Cubic K4HI3 from first principles

This crystal was derived from KI (Fm-3m) by replacing 25% of the I by H in an ordered pattern.

How was it computed?
PBEsol: plane-wave DFT (VASP), gave the structure
HSE06: hybrid DFT (PySCF), at the PBEsol geometry
PET-OMAD-S: machine-learned potential, relaxed for itself
LDA: plane-wave DFT (Quantum ESPRESSO), relaxed for itself

Computing times, on virtual CPUs of a shared Intel Xeon server
Method | k-points | One run
PBEsol (VASP) | 4×4×4 | not given
LDA (Quantum ESPRESSO) | 4×4×4 | 2.2 min on 2 CPUs
HSE06 (PySCF) | 2×2×2 | not given
PET-OMAD-S | n/a | under 1 s on 1 CPU
One run is the wall time to compute the 8-atom cell from scratch, at fixed geometry with those k-points, plus any analysis of its bands, orbitals and charges, which differs between methods.

A machine-learned potential finds that this structure, once disturbed, distorts and gains at least 30 meV per atom. Spin-orbit coupling is left out of the properties listed below, though the crystal holds I. The formation energy's elemental references include the I2 molecule.

Where are the atoms?
The crystal is cubic (Pm-3m). Its primitive cell in POSCAR format:
K4HI3
1.0
6.8673 0 0
0 -6.8673 0
0 0 -6.8673
K H I
4 1 3
Direct
0 0 0
0 0.5 0.5
0.5 0 0.5
0.5 0.5 0
0.5 0.5 0.5
0.5 0 0
0 0.5 0
0 0 0.5

What does the calculation predict?
Property | PBEsol | HSE06 | PET-OMAD-S | LDA
Band gap (eV) | 2.97 | 4.00 | n/a | 3.13
Formation energy (eV/atom) | −1.199 | n/a | −1.183 | −1.322
Volume per atom (Å³) | 40.48 | n/a | 40.22 | 37.34
Bulk modulus (GPa) | 12 | n/a | 13 | 16
Harmonic-mean electron mass (m_e) | 0.624 | n/a | n/a | 0.649
Long-wavelength refractive index | 1.71 | n/a | n/a | 1.75
Shear modulus (GPa) | 6 | n/a | 7 | 8
Debye temperature from elasticity (K) | 148 | n/a | 151 | 159

In PBEsol the gap is indirect; the valence edge is mainly H s; the conduction edge is mainly I s, K s and H s.

What is known of its stability?
At 0 K, PBEsol finds it unstable, with imaginary vibration at the zone centre (down to 121i cm⁻¹).